Relaxed structures: Cd5S2Te3

In Cd5S2Te3, a fraction x of the Cd atoms was replaced by Zn. Every composition used one cell of 10 atoms with 5 of these sites, and the atoms and the lattice relaxed.

Cd5S2Te3 (Imm2), relaxed in PBE0-1/3 (our DFT code):
{"group": "Imm2", "cell": {"a": 4.425, "b": 22.283, "c": 6.226}, "sites": [["Cd", "2b", 0, 0.5, 0.9749], ["Cd", "4d", 0, 0.1097, 0.9759], ["Cd", "4d", 0, 0.2907, 0.0327], ["S", "4d", 0, 0.2058, 0.7522], ["Te", "2a", 0, 0, 0.7497], ["Te", "4d", 0, 0.3909, 0.7519]]}

Cd5S2Te3 (Imm2), relaxed in PBEsol+D3 (SIESTA):
{"group": "Imm2", "cell": {"a": 4.368, "b": 22.049, "c": 6.076}, "sites": [["Cd", "2b", 0, 0.5, 0.9649], ["Cd", "4d", 0, 0.1093, 0.9733], ["Cd", "4d", 0, 0.2889, 0.0396], ["S", "4d", 0, 0.2059, 0.7525], ["Te", "2a", 0, 0, 0.7473], ["Te", "4d", 0, 0.3889, 0.7536]]}

Zn2Cd3S2Te3 (Imm2), relaxed in HSE06 (our DFT code):
{"group": "Imm2", "cell": {"a": 4.329, "b": 21.495, "c": 6.139}, "sites": [["Cd", "2a", 0, 0, 0.9755], ["Cd", "4d", 0, 0.2072, 0.035], ["S", "4d", 0, 0.3, 0.7659], ["Te", "2b", 0, 0.5, 0.7639], ["Te", "4d", 0, 0.1092, 0.7271], ["Zn", "4d", 0, 0.3915, 0.9772]]}

Zn2Cd3S2Te3 (Imm2), relaxed in PBEsol (our DFT code):
{"group": "Imm2", "cell": {"a": 4.281, "b": 21.232, "c": 6.066}, "sites": [["Cd", "2b", 0, 0.5, 0.9743], ["Cd", "4d", 0, 0.2925, 0.0362], ["S", "4d", 0, 0.1998, 0.7663], ["Te", "2a", 0, 0, 0.7646], ["Te", "4d", 0, 0.3904, 0.7261], ["Zn", "4d", 0, 0.1084, 0.977]]}

Zn2Cd3S2Te3 (Imm2), relaxed in PBEsol+D3 (SIESTA):
{"group": "Imm2", "cell": {"a": 4.274, "b": 21.104, "c": 6.023}, "sites": [["Cd", "2b", 0, 0.5, 0.9657], ["Cd", "4d", 0, 0.291, 0.0439], ["S", "4d", 0, 0.2005, 0.7658], ["Te", "2a", 0, 0, 0.7589], ["Te", "4d", 0, 0.3884, 0.7277], ["Zn", "4d", 0, 0.1082, 0.9752]]}

Zn3Cd2S2Te3 (Cm), relaxed in HSE06 (our DFT code):
{"group": "Cm", "cell": {"a": 22.159, "b": 4.25, "c": 6.03, "beta": 105.58}, "sites": [["Cd", "2a", 0.1071, 0, 0.0788], ["Cd", "2a", 0.2932, 0, 0.3253], ["S", "2a", 0.2067, 0, 0.9407], ["S", "2a", 0.2952, 0.5, 0.5724], ["Te", "2a", 0.1086, 0.5, 0.3816], ["Te", "2a", 0.3966, 0, 0.1341], ["Te", "2a", 0.4937, 0.5, 0.7289], ["Zn", "2a", 0.21, 0.5, 0.741], ["Zn", "2a", 0.3894, 0.5, 0.8692], ["Zn", "2a", 0.4995, 0, 0.4782]]}

Zn3Cd2S2Te3 (Cm), relaxed in PBE0-1/3 (our DFT code):
{"group": "Cm", "cell": {"a": 22.096, "b": 4.237, "c": 6.014, "beta": 105.58}, "sites": [["Cd", "2a", 0.107, 0, 0.0784], ["Cd", "2a", 0.2931, 0, 0.3257], ["S", "2a", 0.2067, 0, 0.941], ["S", "2a", 0.2952, 0.5, 0.5722], ["Te", "2a", 0.1087, 0.5, 0.3815], ["Te", "2a", 0.3965, 0, 0.1341], ["Te", "2a", 0.4937, 0.5, 0.7288], ["Zn", "2a", 0.2101, 0.5, 0.7414], ["Zn", "2a", 0.3895, 0.5, 0.8691], ["Zn", "2a", 0.4995, 0, 0.4777]]}

Zn3Cd2S2Te3 (Cm), relaxed in PBEsol+D3 (SIESTA):
{"group": "Cm", "cell": {"a": 21.852, "b": 4.195, "c": 5.905, "beta": 105.29}, "sites": [["Cd", "2a", 0.1064, 0, 0.0719], ["Cd", "2a", 0.2917, 0, 0.3296], ["S", "2a", 0.2073, 0, 0.9412], ["S", "2a", 0.2947, 0.5, 0.5706], ["Te", "2a", 0.111, 0.5, 0.382], ["Te", "2a", 0.3954, 0, 0.136], ["Te", "2a", 0.493, 0.5, 0.7276], ["Zn", "2a", 0.0009, 0.5, 0.4728], ["Zn", "2a", 0.2116, 0.5, 0.7503], ["Zn", "2a", 0.388, 0.5, 0.8679]]}

Zn4CdS2Te3 (Cm), relaxed in HSE06 (our DFT code):
{"group": "Cm", "cell": {"a": 21.784, "b": 4.209, "c": 5.942, "beta": 105.49}, "sites": [["Cd", "2a", 0.2096, 0.5, 0.6753], ["S", "2a", 0.2051, 0, 0.4215], ["S", "2a", 0.2999, 0.5, 0.0593], ["Te", "2a", 0.1032, 0.5, 0.8595], ["Te", "2a", 0.3912, 0, 0.6494], ["Te", "2a", 0.4998, 0.5, 0.257], ["Zn", "2a", 0.108, 0, 0.1277], ["Zn", "2a", 0.2942, 0, 0.2637], ["Zn", "2a", 0.3914, 0.5, 0.9182], ["Zn", "2a", 0.4975, 0, 0.5185]]}

Zn4CdS2Te3 (Cm), relaxed in PBEsol (our DFT code):
{"group": "Cm", "cell": {"a": 21.512, "b": 4.159, "c": 5.865, "beta": 105.49}, "sites": [["Cd", "2a", 0.21, 0.5, 0.6749], ["S", "2a", 0.2053, 0, 0.4204], ["S", "2a", 0.3001, 0.5, 0.0607], ["Te", "2a", 0.1032, 0.5, 0.8596], ["Te", "2a", 0.3909, 0, 0.6493], ["Te", "2a", 0.4998, 0.5, 0.257], ["Zn", "2a", 0.108, 0, 0.1285], ["Zn", "2a", 0.2942, 0, 0.2621], ["Zn", "2a", 0.3914, 0.5, 0.9183], ["Zn", "2a", 0.4973, 0, 0.5192]]}

Zn4CdS2Te3 (Cm), relaxed in r2SCAN (our DFT code):
{"group": "Cm", "cell": {"a": 21.666, "b": 4.193, "c": 5.914, "beta": 105.46}, "sites": [["Cd", "2a", 0.21, 0.5, 0.6746], ["S", "2a", 0.205, 0, 0.4187], ["S", "2a", 0.3003, 0.5, 0.0612], ["Te", "2a", 0.103, 0.5, 0.8595], ["Te", "2a", 0.391, 0, 0.6501], ["Te", "2a", 0.4997, 0.5, 0.2577], ["Zn", "2a", 0.1077, 0, 0.1273], ["Zn", "2a", 0.2943, 0, 0.2633], ["Zn", "2a", 0.3915, 0.5, 0.9188], ["Zn", "2a", 0.4973, 0, 0.5189]]}

Zn4CdS2Te3 (Cm), relaxed in PBEsol+D3 (SIESTA):
{"group": "Cm", "cell": {"a": 21.471, "b": 4.156, "c": 5.844, "beta": 105.25}, "sites": [["Cd", "2a", 0.2115, 0.5, 0.6712], ["S", "2a", 0.2056, 0, 0.4228], ["S", "2a", 0.2989, 0.5, 0.0601], ["Te", "2a", 0, 0, 0.2576], ["Te", "2a", 0.1049, 0.5, 0.8585], ["Te", "2a", 0.3889, 0, 0.648], ["Zn", "2a", 0.109, 0, 0.1302], ["Zn", "2a", 0.2929, 0, 0.2543], ["Zn", "2a", 0.3913, 0.5, 0.9228], ["Zn", "2a", 0.497, 0, 0.5246]]}

Zn5S2Te3 (Imm2), relaxed in HSE06 (our DFT code):
{"group": "Imm2", "cell": {"a": 4.145, "b": 20.839, "c": 5.808}, "sites": [["S", "4d", 0, 0.294, 0.7525], ["Te", "2b", 0, 0.5, 0.7511], ["Te", "4d", 0, 0.1088, 0.7514], ["Zn", "2a", 0, 0, 0.9786], ["Zn", "4d", 0, 0.2098, 0.0306], ["Zn", "4d", 0, 0.3888, 0.9756]]}

Zn5S2Te3 (Imm2), relaxed in PBEsol+D3 (SIESTA):
{"group": "Imm2", "cell": {"a": 4.09, "b": 20.676, "c": 5.683}, "sites": [["S", "4d", 0, 0.2068, 0.7519], ["Te", "2a", 0, 0, 0.7513], ["Te", "4d", 0, 0.3891, 0.7533], ["Zn", "2b", 0, 0.5, 0.969], ["Zn", "4d", 0, 0.1118, 0.9703], ["Zn", "4d", 0, 0.2882, 0.0393]]}
